Relaxed structures: Mo2Ir3Co3

In Mo2Ir3Co3, one Co atom in 9 was replaced by Cu, Ru or Rh. All runs used one cell of 24 atoms, in which the atoms and the lattice relaxed.

Cu substituting for Co in Mo2Ir3Co3 (P-6m2), 1 in 9, spin-polarized, relaxed in r2SCAN:
24
Lattice="5.3796 -0.0021 4.2521 -2.6916 4.6578 4.2521 -2.6879 -4.6556 4.252" pbc="T T T"
Co 1.36 -2.304 4.247
Co 2.683 -0.005 4.246
Cu -1.358 -2.32 4.252
Mo 0.021 0.026 4.253
Co -1.345 2.337 4.258
Co 1.328 2.328 4.256
Mo 2.688 -1.549 6.321
Ir -1.315 -3.866 6.382
Ir 1.327 -3.866 6.377
Mo -2.694 -1.551 6.435
Ir 0.006 -1.581 6.386
Ir -4.008 0.787 6.37
Ir -1.367 0.786 6.379
Ir 1.373 0.789 6.381
Ir 4.016 0.785 6.378
Ir -2.688 3.074 6.374
Mo 0.011 3.097 6.378
Ir 2.691 3.072 6.375
Co 1.359 -2.31 8.5
Co -2.704 -0.023 8.509
Mo -0.006 0.003 8.504
Co 2.68 -0.022 8.508
Co 1.336 2.341 8.5
Mo 2.675 4.625 8.503

Cu substituting for Co in Mo2Ir3Co3 (P-6m2), 1 in 9, spin-polarized, relaxed in PBEsol:
24
Lattice="5.3428 0.0033 4.1852 -2.6685 4.6287 4.1852 -2.6749 -4.6331 4.186" pbc="T T T"
Cu -1.339 -2.316 4.186
Co -2.666 0.001 4.176
Mo 0.009 0.015 4.191
Co 2.679 -0.019 4.194
Co -1.313 2.318 4.177
Co 1.313 2.321 4.186
Mo 2.659 -1.537 6.242
Ir -1.311 -3.844 6.298
Ir 1.294 -3.834 6.274
Ir -0.003 -1.578 6.3
Mo -2.684 -1.539 6.314
Ir -3.979 0.787 6.256
Ir -1.377 0.791 6.283
Ir 1.367 0.794 6.281
Ir 3.974 0.793 6.278
Ir -2.67 3.053 6.258
Mo 0 3.088 6.278
Ir 2.67 3.051 6.275
Co 1.334 -2.322 8.38
Co -2.663 -0.056 8.373
Mo 0.002 -0.002 8.371
Co -1.284 2.332 8.369
Co 1.32 2.333 8.369
Mo 2.665 4.616 8.365

Cu substituting for Co in Mo2Ir3Co3 (P-6m2), 1 in 9, spin-polarized, relaxed in HSE06:
24
Lattice="5.3799 -0.0058 4.293 -2.695 4.6563 4.293 -2.6835 -4.648 4.2912" pbc="T T T"
Cu -1.384 -2.299 4.292
Co 1.312 -2.314 4.286
Mo 0.026 0.017 4.284
Co 2.706 -0.026 4.288
Co -1.319 2.326 4.297
Co 1.334 2.295 4.291
Mo -2.696 4.626 4.302
Ir -1.32 -3.871 6.433
Ir 0.013 -1.562 6.434
Mo 2.693 -1.556 6.389
Ir -4.018 0.779 6.442
Ir -1.35 0.776 6.425
Ir 1.359 0.781 6.438
Ir 4.03 0.774 6.439
Ir -2.686 3.088 6.443
Mo 0.013 3.093 6.439
Ir 2.688 3.084 6.441
Ir 1.35 -3.872 6.451
Mo -2.684 -1.545 6.487
Co 1.341 -2.297 8.582
Co -2.718 0.03 8.59
Mo -0.016 0.011 8.585
Co 2.662 -0.01 8.588
Co 1.365 2.349 8.587

Ru substituting for Co in Mo2Ir3Co3 (P-6m2), 1 in 9, spin-polarized, relaxed in r2SCAN:
24
Lattice="5.3776 0.0005 4.2641 -2.6884 4.6574 4.2641 -2.6903 -4.6597 4.2655" pbc="T T T"
Ru -1.358 -2.323 4.265
Mo 0.011 0.014 4.264
Co 2.69 -0.005 4.259
Co -1.339 2.33 4.269
Ir -1.314 -3.887 6.411
Ir 1.327 -3.873 6.403
Ir 0.018 -1.574 6.411
Mo -2.705 -1.547 6.404
Mo 2.675 -1.544 6.39
Ir -4.007 0.769 6.384
Ir -1.361 0.784 6.391
Ir 1.368 0.791 6.399
Ir 4.012 0.788 6.396
Ir -2.67 3.079 6.383
Mo 0 3.105 6.396
Ir 2.688 3.077 6.394
Co -1.353 -2.318 8.53
Co 1.335 -2.321 8.527
Co -2.689 -0.012 8.533
Mo -0.003 0 8.529
Co 2.676 0.002 8.531
Co -1.335 2.332 8.525
Co 1.329 2.328 8.528
Mo 2.682 4.641 8.528

Ru substituting for Co in Mo2Ir3Co3 (P-6m2), 1 in 9, spin-polarized, relaxed in PBEsol:
24
Lattice="5.3481 0.0017 4.1961 -2.6726 4.6324 4.1961 -2.6755 -4.6342 4.1962" pbc="T T T"
Ru -1.356 -2.307 4.196
Co 1.348 -2.303 4.191
Mo 0.008 0.017 4.199
Co 2.681 -0.019 4.196
Co -1.316 2.32 4.197
Ir -1.3 -3.86 6.319
Ir 1.301 -3.841 6.3
Ir 0.013 -1.576 6.322
Mo -2.689 -1.536 6.317
Mo 2.658 -1.535 6.272
Ir -3.976 0.775 6.267
Ir -1.371 0.792 6.288
Ir 1.375 0.794 6.297
Ir 3.981 0.791 6.294
Ir 2.675 3.046 6.292
Ir -2.655 3.053 6.269
Mo 0.001 3.089 6.294
Co -1.349 -2.305 8.397
Co 1.35 -2.306 8.397
Co -2.679 -0.018 8.398
Mo -0.011 0.006 8.392
Co 2.672 -0.017 8.388
Co 1.322 2.321 8.388
Mo 2.665 4.619 8.389

Rh substituting for Co in Mo2Ir3Co3 (P-6m2), 1 in 9, spin-polarized, relaxed in r2SCAN:
24
Lattice="5.3783 0.0032 4.2688 -2.6864 4.6594 4.2688 -2.6908 -4.6606 4.2673" pbc="T T T"
Ir 1.376 0.776 2.157
Rh -1.36 -2.321 4.268
Co 1.35 -2.315 4.264
Mo 0.021 0.02 4.27
Co 2.692 -0.003 4.261
Co -1.338 2.33 4.276
Ir 1.329 -3.873 6.403
Ir 0.021 -1.573 6.427
Mo -2.703 -1.547 6.434
Mo 2.676 -1.543 6.37
Ir -4.004 0.767 6.377
Ir -1.358 0.785 6.402
Ir 1.373 0.792 6.403
Ir 4.015 0.791 6.403
Ir -2.67 3.081 6.38
Mo 0.002 3.108 6.403
Ir 2.693 3.078 6.403
Co -1.361 -2.315 8.541
Co 1.338 -2.317 8.533
Co -2.697 -0.012 8.54
Mo 0 0.002 8.537
Co 2.677 0.003 8.541
Co 1.326 2.339 8.532
Mo 2.686 4.635 8.536

Rh substituting for Co in Mo2Ir3Co3 (P-6m2), 1 in 9, spin-polarized, relaxed in PBEsol:
24
Lattice="5.3485 0.0054 4.197 -2.6696 4.6346 4.197 -2.6792 -4.6405 4.1974" pbc="T T T"
Rh -1.354 -2.312 4.197
Co 1.354 -2.301 4.194
Mo 0.018 0.022 4.201
Co 2.68 -0.019 4.198
Co -1.313 2.322 4.196
Co 1.323 2.336 4.205
Ir -1.303 -3.863 6.326
Ir 1.301 -3.844 6.3
Ir 0.014 -1.578 6.327
Mo -2.694 -1.538 6.334
Mo 2.654 -1.533 6.258
Ir -3.975 0.771 6.264
Ir -1.369 0.79 6.292
Ir 1.374 0.796 6.298
Ir 3.982 0.794 6.296
Ir -2.656 3.054 6.266
Mo 0 3.093 6.296
Ir 2.676 3.052 6.294
Co 1.341 -2.309 8.399
Co -2.679 -0.028 8.398
Mo -0.006 0.003 8.394
Co 2.669 -0.007 8.389
Co 1.317 2.326 8.386
Mo 2.668 4.613 8.39

Rh substituting for Co in Mo2Ir3Co3 (P-6m2), 1 in 9, spin-polarized, relaxed in HSE06:
24
Lattice="5.3873 -0.0121 4.3115 -2.7041 4.6595 4.3115 -2.6836 -4.6481 4.312" pbc="T T T"
Rh -1.348 -2.32 4.312
Co 1.351 -2.314 4.313
Co -2.698 0.023 4.321
Mo 0.005 0.018 4.317
Co 2.647 0.03 4.304
Co -1.406 2.352 4.32
Mo 2.719 -1.562 6.442
Ir -4.003 0.77 6.449
Ir -1.306 -3.885 6.476
Mo -2.676 -1.563 6.493
Ir 0.036 -1.579 6.486
Ir -1.336 0.772 6.474
Ir 1.38 0.766 6.478
Ir 4.038 0.767 6.467
Ir -2.676 3.084 6.459
Mo 0.007 3.094 6.467
Ir 2.709 3.069 6.457
Co 1.335 -2.336 8.614
Co -1.386 -2.241 8.634
Co -2.708 -0.002 8.622
Mo 0.027 -0.016 8.623
Co 1.247 2.32 8.612
Mo 2.67 4.634 8.617
Ir -1.337 0.77 10.773
